Relaxed structures: Li3Sb

Films of Li3Sb with (111) faces were cut to different thicknesses. Each has the bulk's composition, and bare surfaces. The in-plane lattice was held at the bulk's, and all atoms relaxed.

The (111) surface of Li3Sb (Pm-3m), 4.7 Å film, relaxed in LDA (GPAW):
8
Lattice="5.7879 0 0 -2.894 5.0125 0 0 0 15.3655" pbc="T T F"
Li 0 1.74 6.525
Sb 2.894 1.671 6.539
Li -1.387 4.142 6.525
Li 1.387 4.142 6.525
Li 1.507 0.87 8.84
Li 4.281 0.87 8.84
Sb 0 3.342 8.826
Li 2.894 3.272 8.84

The (111) surface of Li3Sb (Pm-3m), 7.1 Å film, relaxed in LDA (GPAW):
12
Lattice="5.7879 0 0 -2.894 5.0125 0 0 0 17.731" pbc="T T F"
Li 0 1.719 6.563
Sb 2.894 1.671 6.564
Li -1.405 4.153 6.563
Li 1.405 4.153 6.563
Li 1.447 0.835 8.865
Li 4.341 0.835 8.865
Sb 0 3.342 8.865
Li 2.894 3.342 8.865
Sb 0 0 11.167
Li -1.405 2.53 11.168
Li 1.405 2.53 11.168
Li 0 4.964 11.168

The (111) surface of Li3Sb (Pm-3m), 9.5 Å film, relaxed in LDA (GPAW):
16
Lattice="5.7879 0 0 -2.894 5.0125 0 0 0 20.0964" pbc="T T F"
Li 0 1.712 6.531
Sb 2.894 1.671 6.531
Li -1.411 4.156 6.531
Li 1.411 4.156 6.531
Li 1.459 0.843 8.87
Li 4.329 0.843 8.87
Sb 0 3.342 8.855
Li 2.894 3.327 8.87
Sb 0 0 11.242
Li 2.894 0.014 11.226
Li 1.459 2.499 11.226
Li 4.329 2.499 11.226
Li 0 1.63 13.565
Sb 2.894 1.671 13.566
Li -1.483 4.198 13.565
Li 1.483 4.198 13.565

The (111) surface of Li3Sb (Pm-3m), 11.8 Å film, relaxed in LDA (GPAW):
20
Lattice="5.7879 0 0 -2.894 5.0125 0 0 0 22.4619" pbc="T T F"
Li 0 1.716 6.532
Sb 2.894 1.671 6.515
Li -1.408 4.154 6.532
Li 1.408 4.154 6.532
Li 1.472 0.85 8.862
Li 4.316 0.85 8.862
Sb 0 3.342 8.861
Li 2.894 3.313 8.862
Sb 0 0 11.231
Li 2.894 0 11.231
Li -1.447 2.506 11.231
Li 1.447 2.506 11.231
Li 0 1.699 13.6
Sb 2.894 1.671 13.601
Li -1.422 4.163 13.6
Li 1.422 4.163 13.6
Li 1.486 0.858 15.93
Li 4.302 0.858 15.93
Sb 0 3.342 15.947
Li 2.894 3.296 15.93
